Crystal record: K2AuCoO4 (Pm)

K2AuCoO4 was derived from Na2AuCoO4 (Amm2) by replacing Na by K.

Structure relaxed by PBEsol in our DFT code. Also run on that structure: the hybrid HSE06 (VASP). Relaxed separately: the machine-learned potential SevenNet-0.

Computing times, on virtual CPUs of a shared AMD EPYC server
Method | k-points | One run
PBEsol (our DFT code) | 5×4×4 | 3.3 min on 1 CPU
r2SCAN (our DFT code) | 5×4×4 | 90 s on 2 CPUs
mBEEF (VASP) | 5×4×4 | not given
HSE06 (VASP) | 3×3×3 | not given
r2SCANh (our DFT code) | 3×3×3 | 1.8 min on 8 CPUs
SevenNet-0 | n/a | under 1 s on 1 CPU
One run is the wall time to compute the 16-atom cell from scratch, at fixed geometry with those k-points, plus any analysis of its bands, orbitals and charges, which differs between methods. Semilocal runs correct the energies, forces and stresses of r2SCANh (our DFT code) for a coarse k-mesh, and a single run's time leaves them out.

To within 0.02 Å, the relaxed crystal has the higher symmetry Amm2. In a test of crystals so near a higher symmetry, about one in twenty had stopped over 1 meV per atom short of its minimum. Bulk K2AuCoO4 was computed with one antiparallel order, which can lower its symmetry. At its relaxed geometry under PBEsol, the parallel order ends within 15 meV per magnetic atom, so the true order is left open.

The crystal is monoclinic, Pm (No. 6), with a = 4.422 Å, b = 5.732 Å, c = 6.210 Å, β = 110.9°. Its sites are O 2c (0.394, 0.226, 0.789), 2c (0.179, 0.235, 0.358); K 1a (0.985, 0, 0.970), 1b (0.584, 1/2, 0.168); Co 1a (0.284, 0, 0.568); Au 1b (0.289, 1/2, 0.578). K has 6 O at 2.62 to 2.90 Å; Co has 4 O at 1.82 Å; Au has 4 O at 1.99 Å.

Property | Method and value
Band gap (eV) | PBEsol gives 0.55, HSE06 gives 3.97
Formation energy (eV/atom) | PBEsol gives −1.053
Volume per atom (Å³) | PBEsol gives 18.39, SevenNet-0 gives 19.53
Bulk modulus (GPa) | PBEsol gives 36, SevenNet-0 gives 37
Shear modulus (GPa) | PBEsol gives 16, SevenNet-0 gives 11
Debye temperature from elasticity (K) | PBEsol gives 240, SevenNet-0 gives 202

In PBEsol the gap is nearly direct; the valence edge is mainly Co d; the conduction edge is mainly Co d and O p. PBEsol+DMFT in the program w2dynamics has no result, as its self-consistent loop didn't settle.

At 0 K, PBEsol finds no imaginary vibration at the zone centre.